Relaxed structures: RbLiBr2

Films of RbLiBr2 were cut with (001) or (100) faces. Each has the bulk's composition, and bare surfaces. Indices refer to the conventional cell of the ordered crystal (Immm). The in-plane lattice was held at the bulk's, and all atoms relaxed.

The (001) surface of RbLiBr2 (Immm), 7.7 Å film, relaxed in HSE06:
8
Lattice="7.5901 0 0 0 4.3276 0 0 0 18.9473" pbc="T T F"
Br 3.795 0 6.553
Rb 0 0 7.441
Li 3.795 2.164 7.825
Br 1.82 2.164 9.474
Br 5.77 2.164 9.474
Li 3.795 2.164 11.122
Rb 0 0 11.506
Br 3.795 0 12.395

The (001) surface of RbLiBr2 (Immm), 7.7 Å film, relaxed in PBEsol:
8
Lattice="7.4394 0 0 0 4.2637 0 0 0 18.9473" pbc="T T F"
Br 3.72 0 6.569
Rb 0 0 7.461
Li 3.72 2.132 7.846
Br 1.768 2.132 9.474
Br 5.672 2.132 9.474
Li 3.72 2.132 11.101
Rb 0 0 11.486
Br 3.72 0 12.378

The (001) surface of RbLiBr2 (Immm), 7.7 Å film, relaxed in r2SCAN:
8
Lattice="7.5257 0 0 0 4.3031 0 0 0 18.9473" pbc="T T F"
Br 3.763 0 6.545
Rb 0 0 7.432
Li 3.763 2.152 7.83
Br 1.802 2.152 9.474
Br 5.723 2.152 9.474
Li 3.763 2.152 11.117
Rb 0 0 11.515
Br 3.763 0 12.403
